Relaxed structures: PtGa2

In strained PtGa2, one Ga atom in 16 was replaced by Ge or Pb. All runs used one cell of 24 atoms, in which the atoms and the lattice normal to the strained plane relaxed.

PtGa2 (I4/mmm), under -0.8% of biaxial strain in the (001) plane, relaxed in PBE (GPAW):
{"group": "I4/mmm", "cell": {"a": 4.215, "c": 6.089}, "sites": [["Ga", "4d", 0, 0.5, 0.25], ["Pt", "2a", 0, 0, 0]]}

Ge substituting for Ga in PtGa2 (I4/mmm), under -0.8% of biaxial strain in the (001) plane, 1 in 16, relaxed in PBE (GPAW):
{"group": "I-4m2", "cell": {"a": 8.43, "c": 12.231}, "sites": [["Ga", "2a", 0, 0, 0], ["Ga", "2c", 0, 0.5, 0.25], ["Ga", "2d", 0, 0.5, 0.75], ["Ga", "4e", 0, 0, 0.2483], ["Ga", "4f", 0, 0.5, 0.0011], ["Ga", "8g", 0.2488, 0.2488, 0], ["Ga", "8h", 0.2492, 0.2508, 0.25], ["Ge", "2b", 0, 0, 0.5], ["Pt", "8i", 0, 0.2486, 0.3754], ["Pt", "8i", 0, 0.2502, 0.8752]]}

Pb substituting for Ga in PtGa2 (I4/mmm), under -0.8% of biaxial strain in the (001) plane, 1 in 16, relaxed in PBE (GPAW):
{"group": "I-4m2", "cell": {"a": 8.43, "c": 12.517}, "sites": [["Ga", "2a", 0, 0, 0], ["Ga", "2c", 0, 0.5, 0.25], ["Ga", "2d", 0, 0.5, 0.75], ["Ga", "4e", 0, 0, 0.2465], ["Ga", "4f", 0, 0.5, 0.5019], ["Ga", "8g", 0.2438, 0.2438, 0], ["Ga", "8h", 0.2492, 0.2508, 0.75], ["Pb", "2b", 0, 0, 0.5], ["Pt", "8i", 0, 0.2506, 0.8739], ["Pt", "8i", 0, 0.2623, 0.3701]]}
